Ru5PtNi4 (P3m1)

The starting structure is that of Ru (P6_3/mmc), with 1/10 of the Ru replaced by Pt and 2/5 of the Ru replaced by Ni in one ordered arrangement.

We optimised the atoms and lattice with plane-wave r2SCAN, keeping the symmetry. For comparison we relaxed it with the hybrid HSE06, PBEsol and the machine-learned potential MACE-MPA-0.

Computing times, on virtual CPUs of a shared AMD EPYC server
Method | k-points | One run
r2SCAN | 13×13×2 | 2.1 min on 1 CPU
PBEsol | 13×13×2 | 76 s on 1 CPU
r2SCAN (second run) | 13×13×2 | 71 s on 1 CPU
HSE06 | 12×12×2 | 87 s on 8 CPUs
MACE-MPA-0 | n/a | under 1 s on 1 CPU
One run is the wall time to compute the 10-atom cell from scratch, at fixed geometry with those k-points, plus any analysis of its bands, orbitals and charges, which differs between methods.

The properties listed below are for a state with no moment on Ni. HSE06 tends to make a metal's bands too wide and its moments too large, so a GGA is often nearer to measurement. The density of states is a broadened average over interpolated bands, and can be 20% or more from the value at the Fermi level itself.

{"space_group": "P3m1 (No. 156)", "abc_angstrom": [2.671, 2.671, 20.535], "angles": [90, 90, 120], "sites": [["Ni", "1b", 0.3333, 0.6667, 0.3593], ["Ni", "1a", 0, 0, 0.4527], ["Ni", "1b", 0.3333, 0.6667, 0.7488], ["Ni", "1a", 0, 0, 0.8419], ["Ru", "1a", 0, 0, 0.0395], ["Ru", "1a", 0, 0, 0.2642], ["Ru", "1b", 0.3333, 0.6667, 0.55], ["Ru", "1a", 0, 0, 0.651], ["Ru", "1b", 0.3333, 0.6667, 0.9398], ["Pt", "1b", 0.3333, 0.6667, 0.1529]]}

Property | r2SCAN | HSE06 | PBEsol | MACE-MPA-0
Formation energy (eV/atom) | 0.138 | 0.207 | 0.109 | 0.105
Volume per atom (Å³) | 12.69 | 12.54 | 12.54 | 13.06
Bulk modulus (GPa) | n/a | n/a | n/a | 246
Density of states at E_F (states/eV per atom) | 1.21 | 0.66 | 1.34 | n/a

It has no band gap in r2SCAN, and the states at the Fermi level are mainly Ni d and Ru d. It has none in HSE06 either.

At 0 K, MACE-MPA-0 finds no imaginary vibration at the zone centre. In r2SCAN it is unstable against its elements.